Relaxed structures: PtSe

One point defect at a time was put into PtSe: Se-on-Pt antisite (site 1 of 3); Ne interstitial. The perfect cell has 32 atoms. Its lattice was held, and the atoms relaxed.

A neutral Se-on-Pt antisite (site 1 of 3) in PtSe (P42/m), 32-atom cell, relaxed in r2SCAN (VASP):
{"group": "C2/m", "cell": {"a": 13.522, "b": 13.904, "c": 9.561, "beta": 135.0}, "sites": [["Pt", "2c", 0, 0, 0.5], ["Pt", "4g", 0, 0.2496, 0], ["Pt", "4i", 0.1137, 0, 0.2556], ["Pt", "4i", 0.1138, 0.5, 0.2545], ["Pt", "8j", 0.1439, 0.2494, 0.5273], ["Pt", "8j", 0.2483, 0.1268, 0.9965], ["Se", "2d", 0, 0.5, 0.5], ["Se", "8j", 0.0002, 0.3807, 0.7061], ["Se", "8j", 0.0017, 0.113, 0.3076], ["Se", "8j", 0.1942, 0.1362, 0.1946], ["Se", "8j", 0.1948, 0.3628, 0.1958]]}

A neutral Se-on-Pt antisite (site 1 of 3) in PtSe (P42/m), 32-atom cell, relaxed in PBEsol (VASP):
{"group": "C2/m", "cell": {"a": 13.416, "b": 13.825, "c": 9.487, "beta": 135.0}, "sites": [["Pt", "2c", 0, 0, 0.5], ["Pt", "4g", 0, 0.2498, 0], ["Pt", "4i", 0.1153, 0, 0.2564], ["Pt", "4i", 0.1156, 0.5, 0.256], ["Pt", "8j", 0.1438, 0.2495, 0.5249], ["Pt", "8j", 0.248, 0.127, 0.9965], ["Se", "2d", 0, 0.5, 0.5], ["Se", "8j", 0.0001, 0.3807, 0.2922], ["Se", "8j", 0.0021, 0.1129, 0.3067], ["Se", "8j", 0.1953, 0.1363, 0.196], ["Se", "8j", 0.1962, 0.3628, 0.1973]]}

A neutral Ne interstitial in PtSe (P42/m), 32-atom cell, relaxed in r2SCAN (VASP):
33
Lattice="-6.7608 6.7608 0 -6.7608 -6.7608 0 -6.7608 0 6.9519" pbc="T T T"
Pt -6.67 -3.275 0
Pt -3.114 -1.72 0
Pt -9.848 -1.64 0
Ne -5.511 -0.06 0
Pt -10.267 1.776 0
Pt -3.524 1.832 0
Pt -6.718 3.401 0
Se -7.997 -1.999 1.614
Se -12.141 2.145 1.579
Se -5.415 2.125 1.63
Se -8.011 4.733 1.577
Pt -13.463 0.065 1.738
Se -8.792 -5.382 1.881
Se -11.372 -1.25 1.867
Se -8.788 1.394 1.932
Se -4.589 -1.324 2.001
Pt -6.757 0.048 2.104
Pt -11.665 -3.15 3.434
Pt -8.481 -3.507 3.458
Pt -16.839 0.061 3.489
Pt -10.079 0.061 3.462
Pt -8.481 3.254 3.493
Pt -11.665 3.611 3.518
Pt -13.518 0.048 4.847
Se -11.349 -1.324 4.951
Se -15.549 1.394 5.02
Se -8.792 1.379 5.071
Se -11.372 5.51 5.085
Pt -6.703 0.065 5.214
Se -14.758 -1.999 5.338
Se -12.176 2.125 5.322
Se -12.141 -4.616 5.373
Se -8.011 -2.028 5.375

A neutral Ne interstitial in PtSe (P42/m), 32-atom cell, relaxed in PBEsol (VASP):
33
Lattice="-6.7081 6.7081 0 -6.7081 -6.7081 0 -6.7081 0 6.9127" pbc="T T T"
Pt -6.602 -3.247 0
Pt -9.749 -1.587 0
Pt -3.113 -1.642 0
Ne -5.802 -0.212 0
Pt -10.157 1.737 0
Pt -3.52 1.727 0
Pt -6.673 3.363 0
Se -7.92 -1.96 1.614
Se -12.018 2.124 1.567
Se -5.366 2.08 1.621
Se -7.961 4.708 1.563
Pt -13.348 0.065 1.734
Se -8.714 -5.329 1.866
Se -11.271 -1.249 1.851
Se -8.694 1.41 1.929
Se -4.55 -1.298 1.997
Pt -6.681 0.066 2.229
Pt -8.455 -3.448 3.432
Pt -11.514 -3.145 3.411
Pt -9.982 0.068 3.436
Pt -16.69 0.068 3.477
Pt -8.455 3.26 3.481
Pt -11.514 3.563 3.502
Pt -13.389 0.066 4.684
Se -11.258 -1.298 4.916
Se -15.402 1.41 4.984
Se -8.714 1.379 5.047
Se -11.271 5.459 5.062
Pt -6.64 0.065 5.179
Se -12.018 -4.584 5.345
Se -14.629 -1.96 5.299
Se -12.074 2.08 5.292
Se -7.961 -2 5.35
